In3GaAl3N7 (R3m)

The starting structure is that of InN (F-43m), with 3/7 of the In replaced by Al and 1/7 of the In replaced by Ga in one ordered arrangement.

HSE06: hybrid DFT (VASP), gave the structure
r2SCAN: meta-GGA DFT (VASP), relaxed for itself
PET-OMAD-S+D3(BJ): machine-learned potential, relaxed for itself

Computing times, on virtual CPUs of a shared AMD EPYC server
Method | k-points | One run
HSE06 (VASP) | 4×4×4 | 57 min on 16 CPUs
r2SCAN (VASP) | 9×9×9 | 2.4 min on 8 CPUs
PET-OMAD-S+D3(BJ) | n/a | under 1 s on 1 CPU
One run is the wall time to compute the 14-atom cell from scratch, at fixed geometry with those k-points, plus any analysis of its bands, orbitals and charges, which differs between methods. Semilocal runs correct the energies, forces and stresses of HSE06 (VASP) for a coarse k-mesh, and a single run's time leaves them out.

The HSE06 k-mesh is coarse, which can put its gap about 0.1 eV off.

The crystal is trigonal (R3m). Its primitive cell in extended XYZ format, in Å:
14
Lattice="-3.2823 0 0 1.6412 -2.8426 0 1.6412 0.9475 18.9808" pbc="T T T"
N 0 -1.895 17.202
N 0 0 14.201
N 1.641 -0.948 11.147
N 0 -1.895 8.696
N 0 0 6.234
N -1.641 -0.948 3.683
N 0 -1.895 0.64
Al 0 0 0.078
Al 0 -1.895 10.578
Al 0 0 8.107
Ga -1.641 -0.948 5.598
In 0 0 16.332
In 1.641 -0.948 13.322
In 0 -1.895 2.814

Band gap (eV): HSE06 gives 1.67, r2SCAN gives 0.87
Formation energy (eV/atom): HSE06 gives −0.609, r2SCAN gives −0.742, PET-OMAD-S+D3(BJ) gives −0.684
Volume per atom (Å³): HSE06 gives 12.65, r2SCAN gives 12.72, PET-OMAD-S+D3(BJ) gives 12.46
Bulk modulus (GPa): PET-OMAD-S+D3(BJ) gives 167
Harmonic-mean electron mass (m_e): r2SCAN gives 0.167
Harmonic-mean hole mass (m_e): r2SCAN gives 0.56

In HSE06 the gap is direct; the valence edge is mainly N p; the conduction edge is mainly N s and In s.

At 0 K, PET-OMAD-S+D3(BJ) finds no imaginary vibration in a supercell of 56 atoms.